Relaxed structures: MgCd3Hg2Te6

In MgCd3Hg2Te6, every Te atom was replaced by S or Se. Each began in the structure of MgCd3Hg2Te6, and the atoms and the lattice relaxed within its symmetry.

MgCd3Hg2Te6 (P3m1), relaxed in HSE06 (our DFT code):
{"group": "P3m1", "cell": {"a": 4.628, "c": 22.715}, "sites": [["Cd", "1b", "1/3", "2/3", 0.9991], ["Cd", "1c", "2/3", "1/3", 0.5019], ["Cd", "1c", "2/3", "1/3", 0.8319], ["Hg", "1b", "1/3", "2/3", 0.3343], ["Hg", "1c", "2/3", "1/3", 0.1668], ["Mg", "1b", "1/3", "2/3", 0.6658], ["Te", "1b", "1/3", "2/3", 0.1246], ["Te", "1b", "1/3", "2/3", 0.4597], ["Te", "1b", "1/3", "2/3", 0.7894], ["Te", "1c", "2/3", "1/3", 0.2921], ["Te", "1c", "2/3", "1/3", 0.6273], ["Te", "1c", "2/3", "1/3", 0.9571]]}

MgCd3Hg2Te6 (P3m1), relaxed in AM05 (VASP):
{"group": "P3m1", "cell": {"a": 4.609, "c": 22.623}, "sites": [["Cd", "1b", "1/3", "2/3", 0.9991], ["Cd", "1c", "2/3", "1/3", 0.5016], ["Cd", "1c", "2/3", "1/3", 0.8324], ["Hg", "1b", "1/3", "2/3", 0.3342], ["Hg", "1c", "2/3", "1/3", 0.1665], ["Mg", "1b", "1/3", "2/3", 0.6659], ["Te", "1b", "1/3", "2/3", 0.1243], ["Te", "1b", "1/3", "2/3", 0.4597], ["Te", "1b", "1/3", "2/3", 0.7902], ["Te", "1c", "2/3", "1/3", 0.2919], ["Te", "1c", "2/3", "1/3", 0.6268], ["Te", "1c", "2/3", "1/3", 0.9574]]}

MgCd3Hg2Te6 (P3m1), relaxed in N12 (VASP):
{"group": "P3m1", "cell": {"a": 4.608, "c": 22.615}, "sites": [["Cd", "1b", "1/3", "2/3", 0.9976], ["Cd", "1c", "2/3", "1/3", 0.5035], ["Cd", "1c", "2/3", "1/3", 0.8309], ["Hg", "1b", "1/3", "2/3", 0.3351], ["Hg", "1c", "2/3", "1/3", 0.1663], ["Mg", "1b", "1/3", "2/3", 0.6663], ["Te", "1b", "1/3", "2/3", 0.123], ["Te", "1b", "1/3", "2/3", 0.4612], ["Te", "1b", "1/3", "2/3", 0.7893], ["Te", "1c", "2/3", "1/3", 0.2921], ["Te", "1c", "2/3", "1/3", 0.6288], ["Te", "1c", "2/3", "1/3", 0.956]]}

MgCd3Hg2Te6 (P3m1), relaxed in r2SCAN+D3(BJ)-ATM+SOC (our DFT code):
{"group": "P3m1", "cell": {"a": 4.598, "c": 22.607}, "sites": [["Cd", "1b", "1/3", "2/3", 0.9995], ["Cd", "1c", "2/3", "1/3", 0.5018], ["Cd", "1c", "2/3", "1/3", 0.8322], ["Hg", "1b", "1/3", "2/3", 0.3341], ["Hg", "1c", "2/3", "1/3", 0.167], ["Mg", "1b", "1/3", "2/3", 0.6657], ["Te", "1b", "1/3", "2/3", 0.1247], ["Te", "1b", "1/3", "2/3", 0.4593], ["Te", "1b", "1/3", "2/3", 0.7893], ["Te", "1c", "2/3", "1/3", 0.292], ["Te", "1c", "2/3", "1/3", 0.6272], ["Te", "1c", "2/3", "1/3", 0.9573]]}

MgCd3Hg2Te6 (P3m1), relaxed in HISS+SOC (our DFT code):
{"group": "P3m1", "cell": {"a": 4.595, "c": 22.582}, "sites": [["Cd", "1b", "1/3", "2/3", 0.0001], ["Cd", "1c", "2/3", "1/3", 0.5009], ["Cd", "1c", "2/3", "1/3", 0.8326], ["Hg", "1b", "1/3", "2/3", 0.3335], ["Hg", "1c", "2/3", "1/3", 0.1672], ["Mg", "1b", "1/3", "2/3", 0.6657], ["Te", "1b", "1/3", "2/3", 0.1257], ["Te", "1b", "1/3", "2/3", 0.4584], ["Te", "1b", "1/3", "2/3", 0.7898], ["Te", "1c", "2/3", "1/3", 0.2921], ["Te", "1c", "2/3", "1/3", 0.6263], ["Te", "1c", "2/3", "1/3", 0.9579]]}

MgCd3Hg2Te6 (P3m1), relaxed in LDA (CP2K):
{"group": "P3m1", "cell": {"a": 4.559, "c": 22.42}, "sites": [["Cd", "1b", "1/3", "2/3", 0.9992], ["Cd", "1c", "2/3", "1/3", 0.5012], ["Cd", "1c", "2/3", "1/3", 0.8329], ["Hg", "1b", "1/3", "2/3", 0.334], ["Hg", "1c", "2/3", "1/3", 0.1664], ["Mg", "1b", "1/3", "2/3", 0.6666], ["Te", "1b", "1/3", "2/3", 0.1241], ["Te", "1b", "1/3", "2/3", 0.4592], ["Te", "1b", "1/3", "2/3", 0.7909], ["Te", "1c", "2/3", "1/3", 0.2915], ["Te", "1c", "2/3", "1/3", 0.6264], ["Te", "1c", "2/3", "1/3", 0.9576]]}

MgCd3Hg2S6 (P3m1), relaxed in PBEsol (our DFT code):
{"group": "P3m1", "cell": {"a": 4.121, "c": 20.049}, "sites": [["Cd", "1b", "1/3", "2/3", 0.9964], ["Cd", "1c", "2/3", "1/3", 0.5047], ["Cd", "1c", "2/3", "1/3", 0.8292], ["Hg", "1b", "1/3", "2/3", 0.3361], ["Hg", "1c", "2/3", "1/3", 0.1658], ["Mg", "1b", "1/3", "2/3", 0.6654], ["S", "1b", "1/3", "2/3", 0.1226], ["S", "1b", "1/3", "2/3", 0.4632], ["S", "1b", "1/3", "2/3", 0.7877], ["S", "1c", "2/3", "1/3", 0.2928], ["S", "1c", "2/3", "1/3", 0.6309], ["S", "1c", "2/3", "1/3", 0.9552]]}

MgCd3Hg2S6 (P3m1), relaxed in r2SCAN (our DFT code):
{"group": "P3m1", "cell": {"a": 4.152, "c": 20.231}, "sites": [["Cd", "1b", "1/3", "2/3", 0.9961], ["Cd", "1c", "2/3", "1/3", 0.5052], ["Cd", "1c", "2/3", "1/3", 0.8287], ["Hg", "1b", "1/3", "2/3", 0.3365], ["Hg", "1c", "2/3", "1/3", 0.166], ["Mg", "1b", "1/3", "2/3", 0.6656], ["S", "1b", "1/3", "2/3", 0.1224], ["S", "1b", "1/3", "2/3", 0.4636], ["S", "1b", "1/3", "2/3", 0.7868], ["S", "1c", "2/3", "1/3", 0.2929], ["S", "1c", "2/3", "1/3", 0.6314], ["S", "1c", "2/3", "1/3", 0.9547]]}

MgCd3Hg2S6 (P3m1), relaxed in AM05 (VASP):
{"group": "P3m1", "cell": {"a": 4.139, "c": 20.14}, "sites": [["Cd", "1b", "1/3", "2/3", 0.9963], ["Cd", "1c", "2/3", "1/3", 0.5049], ["Cd", "1c", "2/3", "1/3", 0.8289], ["Hg", "1b", "1/3", "2/3", 0.3362], ["Hg", "1c", "2/3", "1/3", 0.1658], ["Mg", "1b", "1/3", "2/3", 0.6654], ["S", "1b", "1/3", "2/3", 0.1227], ["S", "1b", "1/3", "2/3", 0.4634], ["S", "1b", "1/3", "2/3", 0.7875], ["S", "1c", "2/3", "1/3", 0.2929], ["S", "1c", "2/3", "1/3", 0.631], ["S", "1c", "2/3", "1/3", 0.9551]]}

MgCd3Hg2S6 (P3m1), relaxed in N12 (VASP):
{"group": "P3m1", "cell": {"a": 4.122, "c": 20.074}, "sites": [["Cd", "1b", "1/3", "2/3", 0.9949], ["Cd", "1c", "2/3", "1/3", 0.5067], ["Cd", "1c", "2/3", "1/3", 0.8273], ["Hg", "1b", "1/3", "2/3", 0.3379], ["Hg", "1c", "2/3", "1/3", 0.1659], ["Mg", "1b", "1/3", "2/3", 0.6652], ["S", "1b", "1/3", "2/3", 0.1214], ["S", "1b", "1/3", "2/3", 0.4653], ["S", "1b", "1/3", "2/3", 0.7858], ["S", "1c", "2/3", "1/3", 0.2935], ["S", "1c", "2/3", "1/3", 0.6326], ["S", "1c", "2/3", "1/3", 0.9535]]}

MgCd3Hg2S6 (P3m1), relaxed in r2SCAN+D3(BJ)-ATM+SOC (our DFT code):
{"group": "P3m1", "cell": {"a": 4.129, "c": 20.127}, "sites": [["Cd", "1b", "1/3", "2/3", 0.9967], ["Cd", "1c", "2/3", "1/3", 0.5048], ["Cd", "1c", "2/3", "1/3", 0.8289], ["Hg", "1b", "1/3", "2/3", 0.3362], ["Hg", "1c", "2/3", "1/3", 0.1663], ["Mg", "1b", "1/3", "2/3", 0.6653], ["S", "1b", "1/3", "2/3", 0.1231], ["S", "1b", "1/3", "2/3", 0.4629], ["S", "1b", "1/3", "2/3", 0.7867], ["S", "1c", "2/3", "1/3", 0.2929], ["S", "1c", "2/3", "1/3", 0.6311], ["S", "1c", "2/3", "1/3", 0.955]]}

MgCd3Hg2S6 (P3m1), relaxed in HISS+SOC (our DFT code):
{"group": "P3m1", "cell": {"a": 4.125, "c": 20.085}, "sites": [["Cd", "1b", "1/3", "2/3", 0.9974], ["Cd", "1c", "2/3", "1/3", 0.5039], ["Cd", "1c", "2/3", "1/3", 0.8293], ["Hg", "1b", "1/3", "2/3", 0.3354], ["Hg", "1c", "2/3", "1/3", 0.1664], ["Mg", "1b", "1/3", "2/3", 0.6654], ["S", "1b", "1/3", "2/3", 0.1241], ["S", "1b", "1/3", "2/3", 0.462], ["S", "1b", "1/3", "2/3", 0.7873], ["S", "1c", "2/3", "1/3", 0.293], ["S", "1c", "2/3", "1/3", 0.6303], ["S", "1c", "2/3", "1/3", 0.9557]]}

MgCd3Hg2Se6 (P3m1), relaxed in PBEsol (our DFT code):
{"group": "P3m1", "cell": {"a": 4.302, "c": 21.011}, "sites": [["Cd", "1b", "1/3", "2/3", 0.9968], ["Cd", "1c", "2/3", "1/3", 0.5043], ["Cd", "1c", "2/3", "1/3", 0.83], ["Hg", "1b", "1/3", "2/3", 0.3359], ["Hg", "1c", "2/3", "1/3", 0.1659], ["Mg", "1b", "1/3", "2/3", 0.6655], ["Se", "1b", "1/3", "2/3", 0.1228], ["Se", "1b", "1/3", "2/3", 0.4624], ["Se", "1b", "1/3", "2/3", 0.7883], ["Se", "1c", "2/3", "1/3", 0.2924], ["Se", "1c", "2/3", "1/3", 0.6299], ["Se", "1c", "2/3", "1/3", 0.9557]]}

MgCd3Hg2Se6 (P3m1), relaxed in r2SCAN (our DFT code):
{"group": "P3m1", "cell": {"a": 4.332, "c": 21.173}, "sites": [["Cd", "1b", "1/3", "2/3", 0.9967], ["Cd", "1c", "2/3", "1/3", 0.5047], ["Cd", "1c", "2/3", "1/3", 0.8295], ["Hg", "1b", "1/3", "2/3", 0.3362], ["Hg", "1c", "2/3", "1/3", 0.1661], ["Mg", "1b", "1/3", "2/3", 0.6655], ["Se", "1b", "1/3", "2/3", 0.1226], ["Se", "1b", "1/3", "2/3", 0.4629], ["Se", "1b", "1/3", "2/3", 0.7875], ["Se", "1c", "2/3", "1/3", 0.2926], ["Se", "1c", "2/3", "1/3", 0.6305], ["Se", "1c", "2/3", "1/3", 0.9552]]}

MgCd3Hg2Se6 (P3m1), relaxed in AM05 (VASP):
{"group": "P3m1", "cell": {"a": 4.324, "c": 21.108}, "sites": [["Cd", "1b", "1/3", "2/3", 0.9968], ["Cd", "1c", "2/3", "1/3", 0.5044], ["Cd", "1c", "2/3", "1/3", 0.8298], ["Hg", "1b", "1/3", "2/3", 0.3359], ["Hg", "1c", "2/3", "1/3", 0.1659], ["Mg", "1b", "1/3", "2/3", 0.6655], ["Se", "1b", "1/3", "2/3", 0.1229], ["Se", "1b", "1/3", "2/3", 0.4626], ["Se", "1b", "1/3", "2/3", 0.7881], ["Se", "1c", "2/3", "1/3", 0.2925], ["Se", "1c", "2/3", "1/3", 0.6301], ["Se", "1c", "2/3", "1/3", 0.9555]]}

MgCd3Hg2Se6 (P3m1), relaxed in N12 (VASP):
{"group": "P3m1", "cell": {"a": 4.318, "c": 21.094}, "sites": [["Cd", "1b", "1/3", "2/3", 0.996], ["Cd", "1c", "2/3", "1/3", 0.5059], ["Cd", "1c", "2/3", "1/3", 0.8286], ["Hg", "1b", "1/3", "2/3", 0.3368], ["Hg", "1c", "2/3", "1/3", 0.1655], ["Mg", "1b", "1/3", "2/3", 0.6658], ["Se", "1b", "1/3", "2/3", 0.1219], ["Se", "1b", "1/3", "2/3", 0.4639], ["Se", "1b", "1/3", "2/3", 0.7872], ["Se", "1c", "2/3", "1/3", 0.2925], ["Se", "1c", "2/3", "1/3", 0.6316], ["Se", "1c", "2/3", "1/3", 0.9543]]}

MgCd3Hg2Se6 (P3m1), relaxed in r2SCAN+D3(BJ)-ATM+SOC (our DFT code):
{"group": "P3m1", "cell": {"a": 4.307, "c": 21.061}, "sites": [["Cd", "1b", "1/3", "2/3", 0.9973], ["Cd", "1c", "2/3", "1/3", 0.5043], ["Cd", "1c", "2/3", "1/3", 0.8298], ["Hg", "1b", "1/3", "2/3", 0.3358], ["Hg", "1c", "2/3", "1/3", 0.1665], ["Mg", "1b", "1/3", "2/3", 0.6653], ["Se", "1b", "1/3", "2/3", 0.1233], ["Se", "1b", "1/3", "2/3", 0.4622], ["Se", "1b", "1/3", "2/3", 0.7874], ["Se", "1c", "2/3", "1/3", 0.2927], ["Se", "1c", "2/3", "1/3", 0.6302], ["Se", "1c", "2/3", "1/3", 0.9555]]}

MgCd3Hg2Se6 (P3m1), relaxed in HISS+SOC (our DFT code):
{"group": "P3m1", "cell": {"a": 4.305, "c": 21.03}, "sites": [["Cd", "1b", "1/3", "2/3", 0.998], ["Cd", "1c", "2/3", "1/3", 0.5032], ["Cd", "1c", "2/3", "1/3", 0.8302], ["Hg", "1b", "1/3", "2/3", 0.335], ["Hg", "1c", "2/3", "1/3", 0.1666], ["Mg", "1b", "1/3", "2/3", 0.6653], ["Se", "1b", "1/3", "2/3", 0.1244], ["Se", "1b", "1/3", "2/3", 0.4611], ["Se", "1b", "1/3", "2/3", 0.7879], ["Se", "1c", "2/3", "1/3", 0.2927], ["Se", "1c", "2/3", "1/3", 0.6292], ["Se", "1c", "2/3", "1/3", 0.9562]]}

MgCd3Hg2Se6 (P3m1), relaxed in LDA (CP2K):
{"group": "P3m1", "cell": {"a": 4.271, "c": 20.902}, "sites": [["Cd", "1b", "1/3", "2/3", 0.9976], ["Cd", "1c", "2/3", "1/3", 0.5037], ["Cd", "1c", "2/3", "1/3", 0.8305], ["Hg", "1b", "1/3", "2/3", 0.3356], ["Hg", "1c", "2/3", "1/3", 0.1662], ["Mg", "1b", "1/3", "2/3", 0.6655], ["Se", "1b", "1/3", "2/3", 0.1233], ["Se", "1b", "1/3", "2/3", 0.4617], ["Se", "1b", "1/3", "2/3", 0.7887], ["Se", "1c", "2/3", "1/3", 0.2922], ["Se", "1c", "2/3", "1/3", 0.6291], ["Se", "1c", "2/3", "1/3", 0.9561]]}
